Relaxed structures: CoPdAu2In

In CoPdAu2In, one In atom in 6 was replaced by Mg, Ag or Hg. All runs used one cell of 30 atoms, in which the atoms and the lattice relaxed.

CoPdAu2In (P3m1), spin-polarized, relaxed in r2SCAN+rVV10:
{"group": "P3m1", "cell": {"a": 4.286, "c": 5.641}, "sites": [["Au", "1a", 0, 0, 0.0668], ["Au", "1b", "1/3", "2/3", 0.8296], ["Co", "1c", "2/3", "1/3", 0.1927], ["In", "1a", 0, 0, 0.5708], ["Pd", "1b", "1/3", "2/3", 0.3401]]}

Mg substituting for In in CoPdAu2In (P3m1), 1 in 6, spin-polarized, relaxed in r2SCAN:
{"group": "P31m", "cell": {"a": 7.459, "c": 11.305}, "sites": [["Au", "1a", 0, 0, 0.0302], ["Au", "1a", 0, 0, 0.5423], ["Au", "2b", "1/3", "2/3", 0.0335], ["Au", "2b", "1/3", "2/3", 0.5329], ["Au", "3c", 0, 0.6686, 0.9131], ["Au", "3c", 0, 0.6705, 0.4149], ["Co", "3c", 0, 0.3322, 0.094], ["Co", "3c", 0, 0.3329, 0.5988], ["In", "1a", 0, 0, 0.286], ["In", "2b", "1/3", "2/3", 0.2855], ["In", "2b", "1/3", "2/3", 0.7851], ["Mg", "1a", 0, 0, 0.7873], ["Pd", "3c", 0, 0.666, 0.6697], ["Pd", "3c", 0, 0.6668, 0.1695]]}

Mg substituting for In in CoPdAu2In (P3m1), 1 in 6, spin-polarized, relaxed in PBEsol:
{"group": "P31m", "cell": {"a": 7.351, "c": 11.199}, "sites": [["Au", "1a", 0, 0, 0.4588], ["Au", "1a", 0, 0, 0.9695], ["Au", "2b", "1/3", "2/3", 0.4679], ["Au", "2b", "1/3", "2/3", 0.967], ["Au", "3c", 0, 0.668, 0.0872], ["Au", "3c", 0, 0.6703, 0.5859], ["Co", "3c", 0, 0.3321, 0.9012], ["Co", "3c", 0, 0.3343, 0.3952], ["In", "1a", 0, 0, 0.7153], ["In", "2b", "1/3", "2/3", 0.2163], ["In", "2b", "1/3", "2/3", 0.7159], ["Mg", "1a", 0, 0, 0.2133], ["Pd", "3c", 0, 0.6669, 0.8337], ["Pd", "3c", 0, 0.6674, 0.3333]]}

Mg substituting for In in CoPdAu2In (P3m1), 1 in 6, spin-polarized, relaxed in r2SCAN+rVV10:
{"group": "P31m", "cell": {"a": 7.419, "c": 11.254}, "sites": [["Au", "1a", 0, 0, 0.4584], ["Au", "1a", 0, 0, 0.97], ["Au", "2b", "1/3", "2/3", 0.4673], ["Au", "2b", "1/3", "2/3", 0.9667], ["Au", "3c", 0, 0.6684, 0.0868], ["Au", "3c", 0, 0.6703, 0.5851], ["Co", "3c", 0, 0.3322, 0.9058], ["Co", "3c", 0, 0.3331, 0.4007], ["In", "1a", 0, 0, 0.714], ["In", "2b", "1/3", "2/3", 0.2149], ["In", "2b", "1/3", "2/3", 0.7145], ["Mg", "1a", 0, 0, 0.2128], ["Pd", "3c", 0, 0.6663, 0.3304], ["Pd", "3c", 0, 0.6668, 0.8306]]}

Mg substituting for In in CoPdAu2In (P3m1), 1 in 6, spin-polarized, relaxed in HSE06:
{"group": "P31m", "cell": {"a": 7.515, "c": 11.299}, "sites": [["Au", "1a", 0, 0, 0.4593], ["Au", "1a", 0, 0, 0.9701], ["Au", "2b", "1/3", "2/3", 0.4677], ["Au", "2b", "1/3", "2/3", 0.9674], ["Au", "3c", 0, 0.668, 0.0849], ["Au", "3c", 0, 0.6698, 0.5835], ["Co", "3c", 0, 0.3323, 0.9066], ["Co", "3c", 0, 0.333, 0.4018], ["In", "1a", 0, 0, 0.7151], ["In", "2b", "1/3", "2/3", 0.2164], ["In", "2b", "1/3", "2/3", 0.7159], ["Mg", "1a", 0, 0, 0.2145], ["Pd", "3c", 0, 0.6661, 0.3293], ["Pd", "3c", 0, 0.6666, 0.8294]]}

Ag substituting for In in CoPdAu2In (P3m1), 1 in 6, spin-polarized, relaxed in r2SCAN:
{"group": "P31m", "cell": {"a": 7.455, "c": 11.322}, "sites": [["Ag", "1a", 0, 0, 0.2167], ["Au", "1a", 0, 0, 0.4628], ["Au", "1a", 0, 0, 0.9693], ["Au", "2b", "1/3", "2/3", 0.4667], ["Au", "2b", "1/3", "2/3", 0.9664], ["Au", "3c", 0, 0.3317, 0.5856], ["Au", "3c", 0, 0.3332, 0.0858], ["Co", "3c", 0, 0.6678, 0.9077], ["Co", "3c", 0, 0.6697, 0.3972], ["In", "1a", 0, 0, 0.7148], ["In", "2b", "1/3", "2/3", 0.2145], ["In", "2b", "1/3", "2/3", 0.7145], ["Pd", "3c", 0, 0.3333, 0.8307], ["Pd", "3c", 0, 0.3392, 0.3304]]}

Ag substituting for In in CoPdAu2In (P3m1), 1 in 6, spin-polarized, relaxed in PBEsol:
{"group": "P31m", "cell": {"a": 7.348, "c": 11.206}, "sites": [["Ag", "1a", 0, 0, 0.218], ["Au", "1a", 0, 0, 0.4639], ["Au", "1a", 0, 0, 0.9691], ["Au", "2b", "1/3", "2/3", 0.4677], ["Au", "2b", "1/3", "2/3", 0.968], ["Au", "3c", 0, 0.6678, 0.5867], ["Au", "3c", 0, 0.6685, 0.087], ["Co", "3c", 0, 0.3312, 0.3886], ["Co", "3c", 0, 0.3329, 0.9015], ["In", "1a", 0, 0, 0.7158], ["In", "2b", "1/3", "2/3", 0.216], ["In", "2b", "1/3", "2/3", 0.7165], ["Pd", "3c", 0, 0.6637, 0.3341], ["Pd", "3c", 0, 0.6673, 0.8343]]}

Ag substituting for In in CoPdAu2In (P3m1), 1 in 6, spin-polarized, relaxed in r2SCAN+rVV10:
{"group": "P31m", "cell": {"a": 7.414, "c": 11.269}, "sites": [["Ag", "1a", 0, 0, 0.7832], ["Au", "1a", 0, 0, 0.0305], ["Au", "1a", 0, 0, 0.5368], ["Au", "2b", "1/3", "2/3", 0.0332], ["Au", "2b", "1/3", "2/3", 0.5331], ["Au", "3c", 0, 0.6671, 0.9141], ["Au", "3c", 0, 0.6682, 0.4145], ["Co", "3c", 0, 0.3305, 0.6034], ["Co", "3c", 0, 0.3323, 0.0925], ["In", "1a", 0, 0, 0.2852], ["In", "2b", "1/3", "2/3", 0.2855], ["In", "2b", "1/3", "2/3", 0.7855], ["Pd", "3c", 0, 0.6613, 0.6695], ["Pd", "3c", 0, 0.6668, 0.1692]]}

Ag substituting for In in CoPdAu2In (P3m1), 1 in 6, spin-polarized, relaxed in HSE06:
{"group": "P31m", "cell": {"a": 7.513, "c": 11.317}, "sites": [["Ag", "1a", 0, 0, 0.7825], ["Au", "1a", 0, 0, 0.0304], ["Au", "1a", 0, 0, 0.5356], ["Au", "2b", "1/3", "2/3", 0.0329], ["Au", "2b", "1/3", "2/3", 0.5328], ["Au", "3c", 0, 0.6663, 0.9159], ["Au", "3c", 0, 0.6677, 0.4161], ["Co", "3c", 0, 0.3296, 0.6012], ["Co", "3c", 0, 0.3322, 0.0924], ["In", "1a", 0, 0, 0.284], ["In", "2b", "1/3", "2/3", 0.2843], ["In", "2b", "1/3", "2/3", 0.7841], ["Pd", "3c", 0, 0.6596, 0.6704], ["Pd", "3c", 0, 0.6664, 0.1705]]}

Hg substituting for In in CoPdAu2In (P3m1), 1 in 6, spin-polarized, relaxed in r2SCAN:
{"group": "P31m", "cell": {"a": 7.468, "c": 11.345}, "sites": [["Au", "1a", 0, 0, 0.4672], ["Au", "1a", 0, 0, 0.9672], ["Au", "2b", "1/3", "2/3", 0.4666], ["Au", "2b", "1/3", "2/3", 0.9653], ["Au", "3c", 0, 0.6621, 0.0845], ["Au", "3c", 0, 0.6669, 0.5856], ["Co", "3c", 0, 0.3311, 0.4021], ["Co", "3c", 0, 0.3328, 0.905], ["Hg", "1a", 0, 0, 0.2159], ["In", "1a", 0, 0, 0.7152], ["In", "2b", "1/3", "2/3", 0.2144], ["In", "2b", "1/3", "2/3", 0.7142], ["Pd", "3c", 0, 0.6609, 0.3306], ["Pd", "3c", 0, 0.6669, 0.8299]]}

Hg substituting for In in CoPdAu2In (P3m1), 1 in 6, spin-polarized, relaxed in PBEsol:
{"group": "P31m", "cell": {"a": 7.359, "c": 11.235}, "sites": [["Au", "1a", 0, 0, 0.4672], ["Au", "1a", 0, 0, 0.967], ["Au", "2b", "1/3", "2/3", 0.4672], ["Au", "2b", "1/3", "2/3", 0.9665], ["Au", "3c", 0, 0.6646, 0.0855], ["Au", "3c", 0, 0.6666, 0.5864], ["Co", "3c", 0, 0.3317, 0.3962], ["Co", "3c", 0, 0.3333, 0.8992], ["Hg", "1a", 0, 0, 0.2166], ["In", "1a", 0, 0, 0.7159], ["In", "2b", "1/3", "2/3", 0.2155], ["In", "2b", "1/3", "2/3", 0.7158], ["Pd", "3c", 0, 0.663, 0.334], ["Pd", "3c", 0, 0.6672, 0.8332]]}

Hg substituting for In in CoPdAu2In (P3m1), 1 in 6, spin-polarized, relaxed in r2SCAN+rVV10:
{"group": "P31m", "cell": {"a": 7.426, "c": 11.292}, "sites": [["Au", "1a", 0, 0, 0.0325], ["Au", "1a", 0, 0, 0.5326], ["Au", "2b", "1/3", "2/3", 0.0343], ["Au", "2b", "1/3", "2/3", 0.5332], ["Au", "3c", 0, 0.6627, 0.9155], ["Au", "3c", 0, 0.6668, 0.4144], ["Co", "3c", 0, 0.3311, 0.5985], ["Co", "3c", 0, 0.3328, 0.095], ["Hg", "1a", 0, 0, 0.784], ["In", "1a", 0, 0, 0.2848], ["In", "2b", "1/3", "2/3", 0.2857], ["In", "2b", "1/3", "2/3", 0.7856], ["Pd", "3c", 0, 0.6613, 0.6694], ["Pd", "3c", 0, 0.6669, 0.1699]]}

Hg substituting for In in CoPdAu2In (P3m1), 1 in 6, spin-polarized, relaxed in HSE06:
{"group": "P31m", "cell": {"a": 7.526, "c": 11.327}, "sites": [["Au", "1a", 0, 0, 0.0321], ["Au", "1a", 0, 0, 0.5319], ["Au", "2b", "1/3", "2/3", 0.0337], ["Au", "2b", "1/3", "2/3", 0.5329], ["Au", "3c", 0, 0.6627, 0.9172], ["Au", "3c", 0, 0.6667, 0.4162], ["Co", "3c", 0, 0.3307, 0.5967], ["Co", "3c", 0, 0.3327, 0.0949], ["Hg", "1a", 0, 0, 0.7828], ["In", "1a", 0, 0, 0.2834], ["In", "2b", "1/3", "2/3", 0.2845], ["In", "2b", "1/3", "2/3", 0.7842], ["Pd", "3c", 0, 0.6603, 0.6704], ["Pd", "3c", 0, 0.6666, 0.1711]]}
